Relaxed structures: W2MoGeSi5

One point defect at a time was put into W2MoGeSi5: Si vacancy (next to 3 Ge, 3 Mo, 2 Si and 2 W); Ge-on-W antisite. The perfect cell has 27 atoms. Its lattice was held, and the atoms relaxed.

A neutral Si vacancy (next to 3 Ge, 3 Mo, 2 Si and 2 W) in W2MoGeSi5 (Fmm2), 27-atom cell, relaxed in LDA (GPAW):
{"group": "Fmm2", "cell": {"a": 13.573, "b": 13.591, "c": 7.832}, "sites": [["Ge", "4a", 0, 0, 0.9754], ["Ge", "8d", 0.1573, 0, 0.5069], ["Mo", "4a", 0, 0, 0.3194], ["Mo", "8d", 0.173, 0, 0.8382], ["Si", "8c", 0, 0.161, 0.5017], ["Si", "8c", 0, 0.1665, 0.1652], ["Si", "8d", 0.1664, 0, 0.1656], ["Si", "16e", 0.1635, 0.1652, 0.6707], ["Si", "16e", 0.1673, 0.166, 0.9994], ["W", "8c", 0, 0.1736, 0.8359], ["W", "16e", 0.1673, 0.1681, 0.3321]]}

A neutral Ge-on-W antisite in W2MoGeSi5 (Fmm2), 27-atom cell, relaxed in LDA (GPAW):
27
Lattice="0 0 7.8316 -6.7866 0 3.9158 0 -6.7955 -3.9158" pbc="T T T"
Si -2.255 -6.779 -2.604
Si 0 -4.632 -2.64
Ge 0 -2.465 -1.305
Ge -2.257 -6.779 0.012
Si 0 -4.664 0.029
Si -4.531 -6.779 1.312
Si 0 -6.777 1.34
Si -2.261 -4.483 1.316
Si -4.459 -2.26 1.313
Si 0 -2.287 1.36
Mo -2.292 -6.753 2.615
W -4.525 -4.505 2.597
W 0 -4.51 2.597
W -2.247 -2.259 2.597
Mo 0 -0.003 2.612
Ge -4.53 -6.779 3.928
Si -2.261 -4.518 3.902
Si 0 -2.257 3.873
Si -4.449 -2.228 3.909
Si -4.526 -4.483 5.231
Si -2.328 -2.26 5.228
Mo -4.495 -6.753 6.531
W -2.261 -4.505 6.513
W -4.539 -2.259 6.512
Si -4.525 -4.518 7.818
Si -2.337 -2.228 7.825
Ge 0 -0.007 7.81
